Relaxed structures: NiSi

The crystal structure of NiSi was changed from Pnma to wurtzite or rocksalt. The composition was held, and the atoms and the lattice relaxed within each structure's symmetry.

NiSi (Pnma), relaxed in BEEF-vdW (VASP):
{"group": "Pnma", "cell": {"a": 5.209, "b": 3.334, "c": 5.657}, "sites": [["Ni", "4c", 0.0085, 0.25, 0.8123], ["Si", "4c", 0.1781, 0.25, 0.419]]}

NiSi (P63/mmc), unstable to distortion according to a learned potential, relaxed in r2SCAN (our DFT code):
{"group": "P6_3/mmc", "cell": {"a": 3.953, "c": 4.457}, "sites": [["Ni", "2d", "1/3", "2/3", 0.75], ["Si", "2c", "1/3", "2/3", 0.25]]}

NiSi (P63/mmc), unstable to distortion according to a learned potential, relaxed in BEEF-vdW (VASP):
{"group": "P6_3/mmc", "cell": {"a": 3.999, "c": 4.526}, "sites": [["Ni", "2d", "1/3", "2/3", 0.75], ["Si", "2c", "1/3", "2/3", 0.25]]}

NiSi (Fm-3m), unstable to distortion according to a learned potential, relaxed in r2SCAN (our DFT code):
{"group": "Fm-3m", "cell": {"a": 4.705}, "sites": [["Ni", "4a", 0, 0, 0], ["Si", "4b", 0, 0, 0.5]]}

NiSi (Fm-3m), unstable to distortion according to a learned potential, relaxed in BEEF-vdW (VASP):
{"group": "Fm-3m", "cell": {"a": 4.752}, "sites": [["Ni", "4a", 0, 0, 0], ["Si", "4b", 0, 0, 0.5]]}
